Cubic CuCoNi2 from first principles

CuCoNi2 was built from FeCoNi2 (F-43m; itself made from Ni3Fe by substitution) by replacing Fe by Mn, then replacing Mn by Cu.

How was it computed?
The geometry is from PBEsol (GPAW, 650 eV cutoff) under symmetry constraints. Single-point runs followed with r2SCAN (VASP). Values from the machine-learned potential PET-OMat-S follow a separate relaxation.

Computing times, on virtual CPUs of a shared server
Method | k-points | One run
PBEsol (GPAW) | 11×11×11 | 2.3 min on 4 CPUs
r2SCAN (VASP) | 11×11×11 | not given
PET-OMat-S | n/a | under 1 s on 1 CPU
One run is the wall time to compute the 4-atom cell from scratch, at fixed geometry with those k-points, plus any analysis of its bands, orbitals and charges, which differs between methods.

A machine-learned potential finds that this structure, once disturbed, distorts and gains at least 70 meV per atom. The density of states is a broadened average over interpolated bands, and can be 20% or more from the value at the Fermi level itself. The spins were started parallel, and another order may lie lower.

Where are the atoms?
data_CuCoNi2
_symmetry_space_group_name_H-M 'F-43m'
_symmetry_Int_Tables_number 216
_cell_length_a 5.561
_cell_length_b 5.561
_cell_length_c 5.561
_cell_angle_alpha 90
_cell_angle_beta 90
_cell_angle_gamma 90
loop_
_atom_site_label
_atom_site_fract_x
_atom_site_fract_y
_atom_site_fract_z
Cu1 0 0 0
Co1 0.25 0.25 0.75
Ni1 0.25 0.25 0.25
Ni2 0 0 0.5

What does the calculation predict?
Property | Method and value
Formation energy (eV/atom) | PBEsol gives 0.156, PET-OMat-S gives 0.144
Spin moment per atom (μB) | PBEsol gives 0.65, r2SCAN gives 0.75
Volume per atom (Å³) | PBEsol gives 10.75, PET-OMat-S gives 11.11
Density of states at E_F (states/eV per atom) | PBEsol gives 1.08, r2SCAN gives 0.82
Highest phonon at Γ (cm⁻¹) | PET-OMat-S gives 262

It has no band gap in PBEsol, and the states at the Fermi level are mainly Ni d and Co d.

What is known of its stability?
At 0 K, PBEsol in the program VASP finds it unstable against strain. In PBEsol it is unstable against its elements.